Crystal record: Cr3In (Fm-3m)

This crystal was derived from Fe3Al (Fm-3m) by replacing Fe by Cr, then replacing Al by In.

Method
Structure relaxed by PBEsol in our DFT code. Relaxed separately: the machine-learned potential SevenNet-l3i5.

Computing times, on virtual CPUs of a shared AMD EPYC server
Method | k-points | One run
PBEsol (our DFT code) | 11×11×11 | 26 s on 1 CPU
r2SCAN (VASP) | 11×11×11 | not given
mBEEF (VASP) | 11×11×11 | not given
RPA@PBEsol (VASP) | n/a | not given
SevenNet-l3i5 | n/a | under 1 s on 1 CPU
PBEsol+DMFT (w2dynamics) | 18×18×18 | not given
One run is the wall time to compute the 4-atom cell from scratch, at fixed geometry with those k-points, plus any analysis of its bands, orbitals and charges, which differs between methods. The RPA's time for a cell covers about twenty starts of its program, on the primitive cell and several k-meshes, which count as one run. DMFT's k-points and times are for primitive cells, which can have fewer atoms, and one run covers its bands and all the iterations of its loop.

Bulk Cr3In was computed with parallel spins. At its relaxed geometry under PBEsol, one antiparallel start ends about 135 meV per magnetic atom higher, and no other order was tried.

Structure
Cubic, Fm-3m (No. 225), with a = 6.107 Å
In 4b (0, 0, 1/2)
Cr 4a (0, 0, 0), 8c (1/4, 1/4, 1/4)

Properties
Formation energy (eV/atom): SevenNet-l3i5 gives 0.318
Volume per atom (Å³): SevenNet-l3i5 gives 14.42

The hybrid HSE06 in our DFT code has no result, as its electronic state failed the program's own checks. The hybrid HISS in our DFT code has no result, as its electronic state failed the program's own checks. Dynamical mean-field theory (PBEsol+DMFT in w2dynamics; U = 4.5 eV and J = 0.7 eV on Cr d) describes the paramagnet at 600 K. Such results depend on U and J. The paramagnet is a metal whose quasiparticles are damped, so its mass enhancement is rough. It has a mass enhancement of 3.9 and unscreened d moments of up to 2.0 μB.

Stability
At 0 K, PBEsol finds no imaginary vibration at the zone centre, though SevenNet-l3i5 finds it unstable against strain. In PBEsol it is unstable against its elements. The RPA's numerical error is about 5 meV per atom in a crystal with a clear gap and 15 in one without (40 in a magnetic metal), or at times three times that, so it doesn't resolve smaller differences. Its formation energies count from magnetic elements whose own energies can be 0.1 to 0.2 eV per atom off. In RPA@PBEsol (VASP), at the PBEsol geometry and so with some strain energy, this crystal's formation energy from the elements is 0.279 eV/atom.